Computed properties of MgMn2STe2 (I-4m2)

This crystal was built from MgCd2STe2 (I-4m2; itself made from CdTe by substitution) by replacing Cd by Hg, then replacing Hg by Mn.

Method
We optimised the atoms and lattice with plane-wave PBE in our DFT code, keeping the symmetry. We then ran the hybrid HSE06 (VASP) on the result. For comparison we relaxed it with the machine-learned potential PET-OMat-S.

Computing times, on virtual CPUs of a shared Intel Xeon (Granite Rapids) server
Method | k-points | One run
PBE (our DFT code) | 6×6×6 | 3.6 min on 1 CPU
r2SCAN (our DFT code) | 6×6×6 | 2.2 min on 2 CPUs
HSE06 (VASP) | 3×3×3 | not given
PET-OMat-S | n/a | under 1 s on 1 CPU
One run is the wall time to compute the 6-atom cell from scratch, at fixed geometry with those k-points, plus any analysis of its bands, orbitals and charges, which differs between methods.

The HSE06 k-mesh misses a band edge, which was reached by a step of 0.14 eV along the PBE bands. Spin-orbit coupling is left out of the properties listed below, though the crystal holds Te. The formation energy's elemental references include antiferromagnetic fcc Mn and the S8 molecule. Bulk MgMn2STe2 was computed with parallel spins. At its relaxed geometry under PBE, the lower of two antiparallel starts ends about 170 meV per magnetic atom lower, so the moment, gap and stability given are not the ground state's.

Structure
data_MgMn2STe2
_symmetry_space_group_name_H-M 'I-4m2'
_symmetry_Int_Tables_number 119
_cell_length_a 4.381
_cell_length_b 4.381
_cell_length_c 18.184
_cell_angle_alpha 90
_cell_angle_beta 90
_cell_angle_gamma 90
loop_
_atom_site_label
_atom_site_fract_x
_atom_site_fract_y
_atom_site_fract_z
Mg1 0 0 0
S1 0 0.5 0.25
Mn1 0 0 0.3142
Te1 0.5 0 0.0952

Properties
Property | Method and value
Band gap (eV) | PBE gives 0.11, HSE06 gives 2.04
Formation energy (eV/atom) | PBE gives −0.454, PET-OMat-S gives −0.474
Spin moment per atom (μB) | PBE gives 1.67, HSE06 gives 1.67
Volume per atom (Å³) | PBE gives 29.08, PET-OMat-S gives 29.13

The PBE gap is so narrow that the bands may be crossed or inverted. r2SCAN in our DFT code disagrees on the formation energy, giving −0.871 eV/atom.

Stability
At 0 K, PBE finds no imaginary vibration at the zone centre.